Triclinic Ga4Al2PSb2As3 from first principles

Ga4Al2PSb2As3 was modelled from Ga4Al2PAs5 (R3; itself made from GaAs by substitution) by replacing 40% of the As by Sb in an ordered pattern.

How was it computed?
HSE06: hybrid DFT (VASP), gave the structure
r2SCAN: meta-GGA DFT (VASP), relaxed for itself

Computing times, on virtual CPUs of a shared Intel Xeon server
Method | k-points | One run
HSE06 (VASP) | 3×3×3 | 21 min on 16 CPUs
r2SCAN (VASP) | 5×5×5 | 4.1 min on 8 CPUs
TASK (VASP) | 5×5×5 | 8.2 min on 4 CPUs
HSE12s (VASP) | 3×3×3 | 11 min on 16 CPUs
One run is the wall time to compute the 12-atom cell from scratch, at fixed geometry with those k-points, plus any analysis of its bands, orbitals and charges, which differs between methods. Semilocal runs correct the energies, forces and stresses of HSE06 (VASP) for a coarse k-mesh, and a single run's time leaves them out.

Spin-orbit coupling is left out of the properties listed below, though the crystal holds Sb. The formation energy's elemental references include orthorhombic P. The HSE06 k-mesh is coarse, which can put its gap about 0.05 eV off.

Where are the atoms?
The crystal is triclinic (P1). Its primitive cell in extended XYZ format, in Å:
12
Lattice="3.5305 2.0349 6.7245 -3.5481 2.0325 6.7345 -0.0109 -4.0947 6.7378" pbc="T T T"
Al 0.112 -0.01 16.869
Al -0.05 -0.145 3.431
P -0.045 0.009 7.542
Ga 1.219 -1.897 6.772
Ga -0.084 0.067 9.96
Ga 1.002 2.022 6.803
Ga -2.278 -0.119 6.67
Sb 1.139 -2.041 10.93
Sb 0 -0.017 0.816
As 1.161 1.981 10.906
As -0.003 0.02 14.374
As -2.324 -0.012 11

What is known of its stability?
At 0 K, the machine-learned potential PET-OMat-S finds no imaginary vibration at the zone centre. Its HSE06 energy of mixing from Ga4Al2PAs5 and Ga4Al2PSb5 in the R3 structure is +14 meV/atom.

What does the calculation predict?
Property | Method and value
Band gap (eV) | HSE06 gives 1.26, r2SCAN gives 0.91
Formation energy (eV/atom) | HSE06 gives −0.403, r2SCAN gives −0.389
Volume per atom (Å³) | HSE06 gives 24.34, r2SCAN gives 24.28

In HSE06 the gap is direct; the valence edge is mainly Sb p and As p. PBEsol in the program VASP disagrees on the band gap, giving 0.49 eV. Local-orbital PBEsol+D3(BJ) in the program GPAW disagrees on the band gap, giving 0.50 eV.